Relaxed structures: In3Te4

In In3Te4, one In atom in 12 (site 2 of 2) was replaced by Zr, Re or Ir. All runs used one cell of 28 atoms, in which the atoms and the lattice relaxed.

In3Te4 (R-3m), relaxed in r2SCAN+rVV10 (our DFT code):
{"group": "R-3m", "cell": {"a": 4.271, "c": 41.218}, "sites": [["In", "3a", 0, 0, 0], ["In", "6c", 0, 0, 0.4257], ["Te", "6c", 0, 0, 0.1278], ["Te", "6c", 0, 0, 0.2908]]}

In3Te4 (R-3m), relaxed in BEEF-vdW (VASP):
{"group": "R-3m", "cell": {"a": 4.38, "c": 42.353}, "sites": [["In", "3a", 0, 0, 0], ["In", "6c", 0, 0, 0.4257], ["Te", "6c", 0, 0, 0.1273], ["Te", "6c", 0, 0, 0.291]]}

Zr substituting for In (site 2 of 2) in In3Te4 (R-3m), 1 in 12, relaxed in r2SCAN+rVV10 (our DFT code):
{"group": "R3m", "cell": {"a": 8.548, "c": 41.265}, "sites": [["In", "3a", 0, 0, 0.0749], ["In", "3a", 0, 0, 0.4986], ["In", "9b", 0.1667, 0.3334, 0.4076], ["In", "9b", 0.1675, 0.3351, 0.8331], ["In", "9b", 0.168, 0.3361, 0.258], ["Te", "3a", 0, 0, 0.21], ["Te", "3a", 0, 0, 0.3725], ["Te", "3a", 0, 0, 0.628], ["Te", "3a", 0, 0, 0.7912], ["Te", "9b", 0.0028, 0.5014, 0.7909], ["Te", "9b", 0.0107, 0.5053, 0.6275], ["Te", "9b", 0.167, 0.334, 0.7057], ["Te", "9b", 0.1722, 0.3444, 0.5439], ["Zr", "3a", 0, 0, 0.9245]]}

Zr substituting for In (site 2 of 2) in In3Te4 (R-3m), 1 in 12, relaxed in rVV10 (our DFT code):
{"group": "R3m", "cell": {"a": 8.755, "c": 41.174}, "sites": [["In", "3a", 0, 0, 0.0728], ["In", "3a", 0, 0, 0.4991], ["In", "9b", 0.0004, 0.5002, 0.0721], ["In", "9b", 0.1677, 0.3353, 0.833], ["In", "9b", 0.1683, 0.3365, 0.26], ["Te", "3a", 0, 0, 0.2109], ["Te", "3a", 0, 0, 0.3694], ["Te", "3a", 0, 0, 0.6315], ["Te", "3a", 0, 0, 0.7902], ["Te", "9b", 0.0028, 0.5014, 0.7898], ["Te", "9b", 0.015, 0.5075, 0.6302], ["Te", "9b", 0.1668, 0.3336, 0.7027], ["Te", "9b", 0.1746, 0.3493, 0.5454], ["Zr", "3a", 0, 0, 0.9263]]}

Zr substituting for In (site 2 of 2) in In3Te4 (R-3m), 1 in 12, relaxed in BEEF-vdW (VASP):
{"group": "R3m", "cell": {"a": 8.765, "c": 42.467}, "sites": [["In", "3a", 0, 0, 0.0753], ["In", "3a", 0, 0, 0.4988], ["In", "9b", 0.167, 0.3341, 0.4076], ["In", "9b", 0.1676, 0.3351, 0.8331], ["In", "9b", 0.169, 0.338, 0.2576], ["Te", "3a", 0, 0, 0.2094], ["Te", "3a", 0, 0, 0.3732], ["Te", "3a", 0, 0, 0.6278], ["Te", "3a", 0, 0, 0.7915], ["Te", "9b", 0.004, 0.502, 0.7912], ["Te", "9b", 0.0145, 0.5072, 0.6263], ["Te", "9b", 0.1675, 0.3349, 0.7063], ["Te", "9b", 0.1756, 0.3511, 0.5444], ["Zr", "3a", 0, 0, 0.9245]]}

Re substituting for In (site 2 of 2) in In3Te4 (R-3m), 1 in 12, relaxed in r2SCAN+rVV10 (our DFT code):
{"group": "R3m", "cell": {"a": 8.575, "c": 39.52}, "sites": [["In", "3a", 0, 0, 0.0751], ["In", "3a", 0, 0, 0.5034], ["In", "9b", 0.0004, 0.5002, 0.071], ["In", "9b", 0.1674, 0.3348, 0.8334], ["In", "9b", 0.1702, 0.3404, 0.2617], ["Re", "3a", 0, 0, 0.9245], ["Te", "3a", 0, 0, 0.2094], ["Te", "3a", 0, 0, 0.3669], ["Te", "3a", 0, 0, 0.6343], ["Te", "3a", 0, 0, 0.7882], ["Te", "9b", 0.0348, 0.5174, 0.6266], ["Te", "9b", 0.1682, 0.3363, 0.1232], ["Te", "9b", 0.1709, 0.3418, 0.7018], ["Te", "9b", 0.1833, 0.3665, 0.5483]]}

Re substituting for In (site 2 of 2) in In3Te4 (R-3m), 1 in 12, relaxed in BEEF-vdW (VASP):
{"group": "R3m", "cell": {"a": 8.804, "c": 40.395}, "sites": [["In", "3a", 0, 0, 0.0747], ["In", "3a", 0, 0, 0.5032], ["In", "9b", 0.1667, 0.3335, 0.4037], ["In", "9b", 0.168, 0.336, 0.8333], ["In", "9b", 0.1718, 0.3436, 0.2618], ["Re", "3a", 0, 0, 0.9256], ["Te", "3a", 0, 0, 0.2092], ["Te", "3a", 0, 0, 0.3668], ["Te", "3a", 0, 0, 0.6353], ["Te", "3a", 0, 0, 0.7881], ["Te", "9b", 0.0388, 0.5194, 0.6267], ["Te", "9b", 0.1674, 0.3347, 0.1229], ["Te", "9b", 0.1714, 0.3427, 0.7014], ["Te", "9b", 0.1868, 0.3736, 0.5493]]}

Ir substituting for In (site 2 of 2) in In3Te4 (R-3m), 1 in 12, relaxed in r2SCAN+rVV10 (our DFT code):
{"group": "R3m", "cell": {"a": 8.506, "c": 40.559}, "sites": [["In", "3a", 0, 0, 0.4977], ["In", "3a", 0, 0, 0.9241], ["In", "9b", 0.0011, 0.5006, 0.9273], ["In", "9b", 0.0012, 0.5006, 0.4996], ["In", "9b", 0.0039, 0.5019, 0.0719], ["Ir", "3a", 0, 0, 0.0814], ["Te", "3a", 0, 0, 0.2103], ["Te", "3a", 0, 0, 0.3679], ["Te", "3a", 0, 0, 0.6304], ["Te", "3a", 0, 0, 0.7914], ["Te", "9b", 0.0013, 0.5007, 0.2094], ["Te", "9b", 0.0062, 0.5031, 0.6292], ["Te", "9b", 0.0288, 0.5144, 0.7856], ["Te", "9b", 0.1853, 0.3705, 0.7094]]}

Ir substituting for In (site 2 of 2) in In3Te4 (R-3m), 1 in 12, relaxed in rVV10 (our DFT code):
{"group": "R3m", "cell": {"a": 8.742, "c": 40.072}, "sites": [["In", "3a", 0, 0, 0.497], ["In", "3a", 0, 0, 0.9262], ["In", "9b", 0.0003, 0.5002, 0.5], ["In", "9b", 0.0022, 0.5011, 0.0699], ["In", "9b", 0.1671, 0.3342, 0.2635], ["Ir", "3a", 0, 0, 0.0775], ["Te", "3a", 0, 0, 0.2121], ["Te", "3a", 0, 0, 0.3647], ["Te", "3a", 0, 0, 0.635], ["Te", "3a", 0, 0, 0.7902], ["Te", "9b", 0.003, 0.5015, 0.2107], ["Te", "9b", 0.0076, 0.5038, 0.633], ["Te", "9b", 0.0334, 0.5167, 0.7833], ["Te", "9b", 0.1848, 0.3695, 0.7053]]}

Ir substituting for In (site 2 of 2) in In3Te4 (R-3m), 1 in 12, relaxed in BEEF-vdW (VASP):
{"group": "R3m", "cell": {"a": 8.721, "c": 41.684}, "sites": [["In", "3a", 0, 0, 0.0759], ["In", "3a", 0, 0, 0.5015], ["In", "9b", 0.1679, 0.3358, 0.8338], ["In", "9b", 0.1681, 0.3362, 0.4059], ["In", "9b", 0.1691, 0.3382, 0.2617], ["Ir", "3a", 0, 0, 0.9185], ["Te", "3a", 0, 0, 0.2082], ["Te", "3a", 0, 0, 0.3706], ["Te", "3a", 0, 0, 0.6321], ["Te", "3a", 0, 0, 0.7898], ["Te", "9b", 0.0009, 0.5004, 0.7906], ["Te", "9b", 0.0395, 0.5198, 0.6234], ["Te", "9b", 0.1701, 0.3402, 0.7043], ["Te", "9b", 0.1837, 0.3674, 0.5482]]}
